Relaxed structures: KB3S5

In KB3S5, every K atom was replaced by Rb or Cs. Each began in the structure of KB3S5, and the atoms and the lattice relaxed within its symmetry.

KB3S5 (P1), relaxed in mBEEF (VASP):
9
Lattice="5.4647 -0.0134 -0.5619 2.1468 5.6767 -0.2719 1.7099 -0.8173 6.0483" pbc="T T T"
K 0.614 0.449 0.347
S 6.942 3.415 1.248
S 3.774 1.34 2.022
B 3.238 3.064 2.211
S 4.286 4.406 2.652
B 6.068 3.78 2.95
B 4.892 1.056 3.431
S 6.025 2.251 4.137
S 4.831 -0.547 4.282

KB3S5 (P1), relaxed in r2SCAN+SOC (our DFT code):
9
Lattice="5.4515 0.0107 -0.5672 2.1651 5.6656 -0.2885 1.683 -0.8238 5.9184" pbc="T T T"
K 0.626 0.438 0.342
S 6.906 3.437 1.14
S 3.757 1.332 1.937
B 3.222 3.066 2.121
S 4.263 4.421 2.583
B 6.055 3.788 2.864
B 4.883 1.058 3.353
S 6.033 2.251 4.052
S 4.818 -0.543 4.22

KB3S5 (P1), relaxed in AM05 (SIESTA):
9
Lattice="5.452 0.0067 -0.5651 2.1552 5.6664 -0.3456 1.6844 -0.8873 5.9023" pbc="T T T"
K 0.632 0.377 0.347
S 6.884 3.397 1.077
S 3.744 1.279 1.901
B 3.208 3.03 2.074
S 4.254 4.404 2.544
B 6.052 3.759 2.808
B 4.883 1.034 3.329
S 6.042 2.241 4.022
S 4.835 -0.571 4.216

RbB3S5 (P1), relaxed in r2SCAN (our DFT code):
9
Lattice="5.4578 0.0089 -0.6206 2.1585 5.6701 -0.4138 1.6582 -0.9264 6.2665" pbc="T T T"
Rb 0.656 0.32 0.351
S 6.877 3.372 1.207
S 3.738 1.276 2.059
B 3.193 3.011 2.228
S 4.238 4.374 2.656
B 6.034 3.751 2.929
B 4.876 1.025 3.472
S 6.031 2.232 4.143
S 4.813 -0.558 4.369

RbB3S5 (P1), relaxed in r2SCAN+SOC (our DFT code):
9
Lattice="5.4577 0.0089 -0.6206 2.1586 5.6701 -0.4129 1.658 -0.9253 6.2655" pbc="T T T"
Rb 0.655 0.321 0.351
S 6.877 3.373 1.207
S 3.738 1.277 2.059
B 3.193 3.011 2.228
S 4.238 4.374 2.656
B 6.034 3.751 2.929
B 4.876 1.025 3.472
S 6.031 2.233 4.143
S 4.812 -0.558 4.368

RbB3S5 (P1), relaxed in AM05 (SIESTA):
9
Lattice="5.4477 -0.0011 -0.613 2.1236 5.6714 -0.5904 1.6659 -1.133 6.2706" pbc="T T T"
Rb 0.642 0.141 0.365
S 6.833 3.235 1.072
S 3.711 1.134 2.01
B 3.166 2.888 2.116
S 4.21 4.284 2.521
B 6.012 3.66 2.794
B 4.868 0.944 3.434
S 6.038 2.182 4.058
S 4.825 -0.625 4.383

CsB3S5 (P1), relaxed in r2SCAN (our DFT code):
9
Lattice="5.4601 0.0094 -0.6642 2.1571 5.6756 -0.4468 1.6596 -0.9422 6.752" pbc="T T T"
Cs 0.687 0.265 0.366
S 6.862 3.37 1.422
S 3.734 1.277 2.292
B 3.182 3.01 2.472
S 4.229 4.375 2.889
B 6.027 3.755 3.147
B 4.884 1.024 3.697
S 6.042 2.235 4.359
S 4.818 -0.554 4.6

CsB3S5 (P1), relaxed in mBEEF (VASP):
9
Lattice="5.4825 -0.0284 -0.645 2.13 5.699 -0.4058 1.7123 -0.9151 6.8812" pbc="T T T"
Cs 0.667 0.296 0.369
S 6.922 3.349 1.56
S 3.76 1.296 2.401
B 3.213 3.022 2.58
S 4.271 4.372 2.969
B 6.056 3.756 3.258
B 4.905 1.029 3.794
S 6.037 2.247 4.476
S 4.859 -0.563 4.664

CsB3S5 (P1), relaxed in r2SCAN+SOC (our DFT code):
9
Lattice="5.4595 0.0105 -0.6645 2.1571 5.6748 -0.4548 1.6592 -0.9513 6.755" pbc="T T T"
Cs 0.687 0.258 0.367
S 6.862 3.365 1.418
S 3.734 1.272 2.29
B 3.181 3.005 2.468
S 4.228 4.371 2.884
B 6.026 3.751 3.142
B 4.884 1.021 3.696
S 6.043 2.232 4.356
S 4.817 -0.556 4.602

CsB3S5 (P1), relaxed in AM05 (SIESTA):
9
Lattice="5.4535 -0.0036 -0.6379 2.1241 5.6828 -0.5689 1.6814 -1.1125 6.663" pbc="T T T"
Cs 0.663 0.132 0.378
S 6.838 3.261 1.288
S 3.715 1.159 2.221
B 3.169 2.912 2.346
S 4.216 4.305 2.754
B 6.018 3.678 3.013
B 4.884 0.954 3.635
S 6.056 2.189 4.265
S 4.842 -0.62 4.573

RbB3S5 (P1), held on the lattice of KB3S5, relaxed in r2SCAN (our DFT code):
9
Lattice="5.4509 0.0131 -0.5679 2.1656 5.6634 -0.3065 1.6824 -0.8415 5.9254" pbc="T T T"
Rb 0.65 0.419 0.335
S 6.898 3.436 1.131
S 3.73 1.325 1.958
B 3.211 3.061 2.124
S 4.262 4.409 2.579
B 6.052 3.778 2.85
B 4.882 1.052 3.35
S 6.036 2.246 4.042
S 4.839 -0.554 4.199

RbB3S5 (P1), held on the lattice of KB3S5, relaxed in r2SCAN+SOC (our DFT code):
9
Lattice="5.4512 0.0119 -0.5684 2.1649 5.6648 -0.303 1.6819 -0.8382 5.9236" pbc="T T T"
Rb 0.651 0.422 0.335
S 6.898 3.438 1.132
S 3.729 1.327 1.958
B 3.21 3.063 2.125
S 4.262 4.411 2.581
B 6.051 3.78 2.851
B 4.882 1.053 3.349
S 6.036 2.247 4.042
S 4.839 -0.553 4.197

RbB3S5 (P1), held on the lattice of KB3S5, relaxed in AM05 (SIESTA):
9
Lattice="5.4532 0.0041 -0.564 2.1562 5.6691 -0.3135 1.6847 -0.8555 5.8861" pbc="T T T"
Rb 0.654 0.406 0.342
S 6.88 3.427 1.093
S 3.717 1.303 1.925
B 3.199 3.054 2.096
S 4.257 4.417 2.57
B 6.052 3.77 2.821
B 4.883 1.043 3.326
S 6.044 2.246 4.025
S 4.858 -0.575 4.182
